Relaxed structures: Nb8AsP7

One point defect at a time was put into Nb8AsP7: Nb vacancy (site 4 of 6); Nb interstitial. The perfect cell has 32 atoms. Its lattice was held, and the atoms relaxed.

Nb8AsP7 (Amm2), relaxed in r2SCAN:
{"group": "Amm2", "cell": {"a": 3.347, "b": 6.723, "c": 22.994}, "sites": [["As", "2a", 0, 0, 0.0406], ["Nb", "2a", 0, 0, 0.2502], ["Nb", "2a", 0, 0, 0.7507], ["Nb", "2b", 0.5, 0, 0.3742], ["Nb", "2b", 0.5, 0, 0.8747], ["Nb", "4d", 0, 0.2467, 0.6264], ["Nb", "4e", 0.5, 0.2413, 0.4984], ["P", "2a", 0, 0, 0.5422], ["P", "2b", 0.5, 0, 0.1669], ["P", "2b", 0.5, 0, 0.6676], ["P", "4d", 0, 0.2491, 0.4155], ["P", "4e", 0.5, 0.25, 0.2914]]}

Nb8AsP7 (Amm2), relaxed in PBEsol:
{"group": "Amm2", "cell": {"a": 3.327, "b": 6.686, "c": 22.664}, "sites": [["As", "2b", 0.5, 0, 0.0404], ["Nb", "2a", 0, 0, 0.3743], ["Nb", "2a", 0, 0, 0.8748], ["Nb", "2b", 0.5, 0, 0.2504], ["Nb", "2b", 0.5, 0, 0.7509], ["Nb", "4d", 0, 0.2411, 0.4986], ["Nb", "4e", 0.5, 0.2468, 0.6266], ["P", "2a", 0, 0, 0.1667], ["P", "2a", 0, 0, 0.6675], ["P", "2b", 0.5, 0, 0.5422], ["P", "4d", 0, 0.25, 0.2913], ["P", "4e", 0.5, 0.249, 0.4153]]}

A neutral Nb vacancy (site 4 of 6) in Nb8AsP7 (Amm2), 32-atom cell, relaxed in r2SCAN:
31
Lattice="6.6938 0 0 0 -6.7226 0 3.3469 -3.3613 -11.4972" pbc="T T T"
As 5.02 -3.322 -10.572
P 5.02 -6.759 -10.543
P 8.367 -6.683 -10.509
As 8.367 -3.336 -10.464
Nb 5.02 -8.384 -8.555
Nb 5.02 -5.074 -8.575
Nb 8.367 -5.082 -8.57
P 3.376 -3.379 -7.655
P 6.665 -3.379 -7.655
P 3.37 -6.743 -7.646
P 6.67 -6.743 -7.646
Nb 8.367 -6.681 -5.756
Nb 8.367 -3.411 -5.768
Nb 5.02 -6.746 -5.735
Nb 5.02 -3.345 -5.742
P 3.361 -5.044 -4.792
P 6.68 -5.044 -4.792
P 3.306 -1.684 -4.808
P 6.735 -1.684 -4.808
Nb 3.34 -6.72 -2.892
Nb 6.7 -6.72 -2.892
Nb 3.342 -3.36 -2.898
Nb 6.698 -3.36 -2.898
P 5.02 -5.036 -1.961
P 5.02 -1.677 -1.956
P 1.673 -5.035 -1.948
P 1.673 -1.686 -1.927
Nb 3.363 -4.98 -0.064
Nb 6.678 -4.98 -0.064
Nb 3.379 -1.719 -0.041
Nb 6.661 -1.719 -0.041

A neutral Nb vacancy (site 4 of 6) in Nb8AsP7 (Amm2), 32-atom cell, relaxed in PBEsol:
31
Lattice="6.6538 0 0 0 -6.6859 0 3.3269 -3.3429 -11.3319" pbc="T T T"
P 4.99 -6.713 -10.395
As 4.99 -3.314 -10.429
P 8.317 -6.671 -10.326
As 8.317 -3.296 -10.283
Nb 4.99 -5.046 -8.454
Nb 4.99 -8.339 -8.445
Nb 8.317 -5.051 -8.441
P 3.334 -6.723 -7.553
P 6.647 -6.723 -7.553
P 3.34 -3.343 -7.564
P 6.64 -3.343 -7.564
Nb 4.99 -6.711 -5.656
Nb 8.317 -6.654 -5.669
Nb 8.317 -3.381 -5.681
Nb 4.99 -3.323 -5.662
P 3.343 -5.015 -4.734
P 6.638 -5.015 -4.734
P 3.287 -1.674 -4.742
P 6.694 -1.674 -4.742
Nb 3.323 -3.342 -2.854
Nb 6.658 -3.342 -2.854
Nb 3.321 -6.684 -2.847
Nb 6.66 -6.684 -2.847
P 1.663 -5.007 -1.925
P 4.99 -5.009 -1.933
P 1.663 -1.677 -1.895
P 4.99 -1.669 -1.926
Nb 3.34 -4.951 -0.055
Nb 6.641 -4.951 -0.055
Nb 3.365 -1.713 -0.025
Nb 6.616 -1.713 -0.025

A neutral Nb interstitial in Nb8AsP7 (Amm2), 32-atom cell, relaxed in r2SCAN:
33
Lattice="6.6938 0 0 0 -6.7226 0 3.3469 -3.3613 -11.4972" pbc="T T T"
P 8.713 -7.004 -10.88
P 4.866 -6.706 -10.791
As 8.268 -3.463 -10.559
As 5.008 -3.375 -10.58
Nb 7.002 -6.084 -9.844
Nb 5.09 -8.277 -8.672
Nb 8.386 -8.351 -8.634
Nb 4.94 -4.97 -8.527
Nb 8.566 -4.867 -8.256
P 6.697 -3.276 -7.668
P 3.432 -3.124 -7.654
P 3.391 -6.732 -7.648
P 6.746 -6.715 -7.539
Nb 5.032 -6.674 -5.768
Nb 1.688 -3.281 -5.776
Nb 5.049 -3.295 -5.792
Nb 1.708 -6.68 -5.746
P 3.365 -4.977 -4.892
P 6.71 -4.99 -4.88
P 3.371 -1.637 -4.865
P 6.702 -1.633 -4.879
Nb 3.327 -6.66 -3.027
Nb 6.658 -6.678 -3.02
Nb 3.335 -3.334 -3.005
Nb 6.645 -3.35 -3.013
P 1.555 -1.663 -2.203
P 1.678 -5.001 -2.128
P 4.982 -5.033 -2.07
P 5.013 -1.649 -2.124
Nb 3.195 -1.499 -0.484
Nb 6.77 -5.174 -0.266
Nb 3.293 -5.012 -0.176
Nb 6.638 -1.654 -0.195

A neutral Nb interstitial in Nb8AsP7 (Amm2), 32-atom cell, relaxed in PBEsol:
33
Lattice="6.6538 0 0 0 -6.6859 0 3.3269 -3.3429 -11.3319" pbc="T T T"
P 8.647 -6.932 -10.735
P 4.828 -6.665 -10.636
As 4.989 -3.363 -10.425
As 8.216 -3.438 -10.411
Nb 6.941 -6.018 -9.684
Nb 5.067 -8.23 -8.555
Nb 8.329 -8.306 -8.522
Nb 4.887 -4.955 -8.393
Nb 8.539 -4.853 -8.139
P 6.66 -3.275 -7.578
P 3.366 -6.721 -7.536
P 3.408 -3.096 -7.547
P 6.705 -6.688 -7.417
Nb 1.702 -6.65 -5.654
Nb 4.999 -6.643 -5.676
Nb 1.676 -3.262 -5.694
Nb 5.022 -3.28 -5.711
P 6.672 -4.966 -4.818
P 3.345 -4.949 -4.829
P 3.355 -1.636 -4.798
P 6.663 -1.628 -4.809
Nb 3.307 -6.625 -2.979
Nb 6.621 -6.635 -2.971
Nb 3.318 -3.318 -2.958
Nb 6.608 -3.338 -2.962
P 1.552 -1.653 -2.187
P 1.669 -4.974 -2.094
P 4.989 -1.638 -2.111
P 4.953 -5.004 -2.035
Nb 3.187 -1.496 -0.483
Nb 6.723 -5.14 -0.246
Nb 3.274 -4.977 -0.159
Nb 6.603 -1.635 -0.198
